Crystal record: Cs2TeSOF4 (Cm)

This crystal was modelled from Rb2TeO2F4 (C2/m) by replacing 50% of the O by S in an ordered pattern, then replacing Rb by Cs.

How was it computed?
Our DFT code relaxed the cell in r2SCAN, with our DFT code's soft PAW datasets, plane waves to 500 eV, Gaussian smearing of 0.02 eV. That geometry also served for the hybrid HSE06 (our DFT code). A copy was also relaxed with PBEsol (our DFT code).

Computing times, on virtual CPUs of a shared AMD EPYC server
Method | k-points | One run
r2SCAN (our DFT code) | 4×4×5 | 59 s on 1 CPU
PBEsol (our DFT code) | 4×4×5 | 27 s on 1 CPU
r2SCAN+D4 (our DFT code) | 4×4×5 | 2.2 min on 1 CPU
OFR2 (VASP) | 4×4×5 | not given
HSE06 (our DFT code) | 3×3×3 | 54 s on 1 CPU
DD-RSH-CAM+SOC (our DFT code) | 3×3×3 | 5.3 min on 2 CPUs
One run is the wall time to compute the 9-atom cell from scratch, at fixed geometry with those k-points, plus any analysis of its bands, orbitals and charges, which differs between methods. One run of DD-RSH-CAM+SOC (our DFT code) leaves out the run for its permittivity. Semilocal runs correct the energies, forces and stresses of HSE06 (our DFT code) for a coarse k-mesh, and a single run's time leaves them out.

Spin-orbit coupling is left out of the properties listed below, though the crystal holds Te. The formation energy's elemental references include the S8 molecule. The HSE06 k-mesh is coarse, which can put its gap about 0.05 eV off.

Where are the atoms?
data_Cs2TeSOF4
_symmetry_space_group_name_H-M 'Cm'
_symmetry_Int_Tables_number 8
_cell_length_a 11.615
_cell_length_b 6.571
_cell_length_c 5.355
_cell_angle_alpha 90
_cell_angle_beta 91.73
_cell_angle_gamma 90
loop_
_atom_site_label
_atom_site_fract_x
_atom_site_fract_y
_atom_site_fract_z
S1 0.8407 0 0.1886
O1 0.1436 0 0.8233
F1 0.4495 0.2839 0.764
F2 0.0726 0.2153 0.2068
Cs1 0.6502 0 0.6847
Cs2 0.3113 0 0.3768
Te1 0.01 0 0.985

What does the calculation predict?
Method | Band gap (eV) | Formation energy (eV/atom) | Volume per atom (Å³) | Mean static permittivity
r2SCAN | 2.60 | −2.032 | 22.70 | 7.7
HSE06 | 3.48 | n/a | n/a | n/a
PBEsol | 1.95 | −1.883 | 22.36 | n/a

In r2SCAN the gap is direct; the valence edge is mainly S p. The hybrid DD-RSH-CAM+SOC in our DFT code disagrees on the band gap, giving 5.80 eV.

What is known of its stability?
At 0 K, r2SCAN finds no imaginary vibration at the zone centre, though the machine-learned potential SevenNet-l3i5+D3(BJ) finds almost no stiffness against one strain.